Relaxed structures: Pb3CdSnS5

In Pb3CdSnS5, every Cd atom was replaced by Zn or Hg. Each began in the structure of Pb3CdSnS5, and the atoms and the lattice relaxed within its symmetry.

Pb3CdSnS5 (R3m), relaxed in PBEsol (VASP):
{"group": "R3m", "cell": {"a": 4.084, "c": 49.936}, "sites": [["Cd", "3a", 0, 0, 0.6003], ["Pb", "3a", 0, 0, 0.2032], ["Pb", "3a", 0, 0, 0.8001], ["Pb", "3a", 0, 0, 0.9975], ["S", "3a", 0, 0, 0.0983], ["S", "3a", 0, 0, 0.2956], ["S", "3a", 0, 0, 0.5017], ["S", "3a", 0, 0, 0.6993], ["S", "3a", 0, 0, 0.9053], ["Sn", "3a", 0, 0, 0.3988]]}

Pb3CdSnS5 (R3m), relaxed in AM05 (SIESTA):
{"group": "R3m", "cell": {"a": 4.117, "c": 50.297}, "sites": [["Cd", "3a", 0, 0, 0.6003], ["Pb", "3a", 0, 0, 0.2034], ["Pb", "3a", 0, 0, 0.8002], ["Pb", "3a", 0, 0, 0.9973], ["S", "3a", 0, 0, 0.0983], ["S", "3a", 0, 0, 0.2953], ["S", "3a", 0, 0, 0.5018], ["S", "3a", 0, 0, 0.6992], ["S", "3a", 0, 0, 0.9055], ["Sn", "3a", 0, 0, 0.3987]]}

Pb3ZnSnS5 (R3m), unstable to distortion according to a learned potential, relaxed in PBEsol (VASP):
{"group": "R3m", "cell": {"a": 4.013, "c": 49.76}, "sites": [["Pb", "3a", 0, 0, 0.2053], ["Pb", "3a", 0, 0, 0.8007], ["Pb", "3a", 0, 0, 0.9952], ["S", "3a", 0, 0, 0.0983], ["S", "3a", 0, 0, 0.2925], ["S", "3a", 0, 0, 0.5033], ["S", "3a", 0, 0, 0.698], ["S", "3a", 0, 0, 0.9086], ["Sn", "3a", 0, 0, 0.3979], ["Zn", "3a", 0, 0, 0.6001]]}

Pb3ZnSnS5 (R3m), unstable to distortion according to a learned potential, relaxed in r2SCAN (VASP):
{"group": "R3m", "cell": {"a": 4.031, "c": 52.655}, "sites": [["Pb", "3a", 0, 0, 0.202], ["Pb", "3a", 0, 0, 0.7976], ["Pb", "3a", 0, 0, 0.9928], ["S", "3a", 0, 0, 0.1013], ["S", "3a", 0, 0, 0.2966], ["S", "3a", 0, 0, 0.5058], ["S", "3a", 0, 0, 0.7014], ["S", "3a", 0, 0, 0.912], ["Sn", "3a", 0, 0, 0.3957], ["Zn", "3a", 0, 0, 0.5947]]}

Pb3ZnSnS5 (R3m), unstable to distortion according to a learned potential, relaxed in AM05 (SIESTA):
{"group": "R3m", "cell": {"a": 4.05, "c": 50.044}, "sites": [["Pb", "3a", 0, 0, 0.2054], ["Pb", "3a", 0, 0, 0.8008], ["Pb", "3a", 0, 0, 0.9952], ["S", "3a", 0, 0, 0.0983], ["S", "3a", 0, 0, 0.2923], ["S", "3a", 0, 0, 0.5033], ["S", "3a", 0, 0, 0.6978], ["S", "3a", 0, 0, 0.9086], ["Sn", "3a", 0, 0, 0.398], ["Zn", "3a", 0, 0, 0.6003]]}

Pb3HgSnS5 (R3m), unstable to distortion according to a learned potential, relaxed in PBEsol (VASP):
{"group": "R3m", "cell": {"a": 4.105, "c": 49.67}, "sites": [["Hg", "3a", 0, 0, 0.6004], ["Pb", "3a", 0, 0, 0.2032], ["Pb", "3a", 0, 0, 0.8001], ["Pb", "3a", 0, 0, 0.9976], ["S", "3a", 0, 0, 0.0982], ["S", "3a", 0, 0, 0.2964], ["S", "3a", 0, 0, 0.5016], ["S", "3a", 0, 0, 0.6995], ["S", "3a", 0, 0, 0.9045], ["Sn", "3a", 0, 0, 0.3988]]}

Pb3HgSnS5 (R3m), unstable to distortion according to a learned potential, relaxed in r2SCAN (VASP):
{"group": "R3m", "cell": {"a": 4.151, "c": 50.332}, "sites": [["Hg", "3a", 0, 0, 0.3997], ["Pb", "3a", 0, 0, 0.0024], ["Pb", "3a", 0, 0, 0.2], ["Pb", "3a", 0, 0, 0.7969], ["S", "3a", 0, 0, 0.0958], ["S", "3a", 0, 0, 0.3005], ["S", "3a", 0, 0, 0.4985], ["S", "3a", 0, 0, 0.7034], ["S", "3a", 0, 0, 0.9017], ["Sn", "3a", 0, 0, 0.6012]]}

Pb3HgSnS5 (R3m), unstable to distortion according to a learned potential, relaxed in AM05 (SIESTA):
{"group": "R3m", "cell": {"a": 4.133, "c": 50.165}, "sites": [["Hg", "3a", 0, 0, 0.6003], ["Pb", "3a", 0, 0, 0.2032], ["Pb", "3a", 0, 0, 0.8001], ["Pb", "3a", 0, 0, 0.9975], ["S", "3a", 0, 0, 0.0983], ["S", "3a", 0, 0, 0.2959], ["S", "3a", 0, 0, 0.5017], ["S", "3a", 0, 0, 0.6993], ["S", "3a", 0, 0, 0.9049], ["Sn", "3a", 0, 0, 0.3987]]}

Pb3ZnSnS5 (R3m), held on the lattice of Pb3CdSnS5, relaxed in HSE06 (VASP):
{"group": "R3m", "cell": {"a": 4.121, "c": 50.512}, "sites": [["Pb", "3a", 0, 0, 0.0067], ["Pb", "3a", 0, 0, 0.2018], ["Pb", "3a", 0, 0, 0.7974], ["S", "3a", 0, 0, 0.089], ["S", "3a", 0, 0, 0.2993], ["S", "3a", 0, 0, 0.4947], ["S", "3a", 0, 0, 0.7039], ["S", "3a", 0, 0, 0.8991], ["Sn", "3a", 0, 0, 0.604], ["Zn", "3a", 0, 0, 0.4041]]}

Pb3ZnSnS5 (R3m), held on the lattice of Pb3CdSnS5, relaxed in PBEsol (VASP):
{"group": "R3m", "cell": {"a": 4.083, "c": 49.924}, "sites": [["Pb", "3a", 0, 0, 0.005], ["Pb", "3a", 0, 0, 0.1994], ["Pb", "3a", 0, 0, 0.795], ["S", "3a", 0, 0, 0.0912], ["S", "3a", 0, 0, 0.3018], ["S", "3a", 0, 0, 0.4964], ["S", "3a", 0, 0, 0.7071], ["S", "3a", 0, 0, 0.9013], ["Sn", "3a", 0, 0, 0.6023], ["Zn", "3a", 0, 0, 0.4003]]}

Pb3ZnSnS5 (R3m), held on the lattice of Pb3CdSnS5, relaxed in r2SCAN (VASP):
{"group": "R3m", "cell": {"a": 4.127, "c": 50.607}, "sites": [["Pb", "3a", 0, 0, 0.2028], ["Pb", "3a", 0, 0, 0.7984], ["Pb", "3a", 0, 0, 0.9933], ["S", "3a", 0, 0, 0.1008], ["S", "3a", 0, 0, 0.2958], ["S", "3a", 0, 0, 0.5054], ["S", "3a", 0, 0, 0.7006], ["S", "3a", 0, 0, 0.9111], ["Sn", "3a", 0, 0, 0.3961], ["Zn", "3a", 0, 0, 0.5958]]}

Pb3ZnSnS5 (R3m), held on the lattice of Pb3CdSnS5, relaxed in AM05 (SIESTA):
{"group": "R3m", "cell": {"a": 4.117, "c": 50.289}, "sites": [["Pb", "3a", 0, 0, 0.0048], ["Pb", "3a", 0, 0, 0.1992], ["Pb", "3a", 0, 0, 0.7947], ["S", "3a", 0, 0, 0.0916], ["S", "3a", 0, 0, 0.3021], ["S", "3a", 0, 0, 0.4967], ["S", "3a", 0, 0, 0.7075], ["S", "3a", 0, 0, 0.9016], ["Sn", "3a", 0, 0, 0.602], ["Zn", "3a", 0, 0, 0.3998]]}
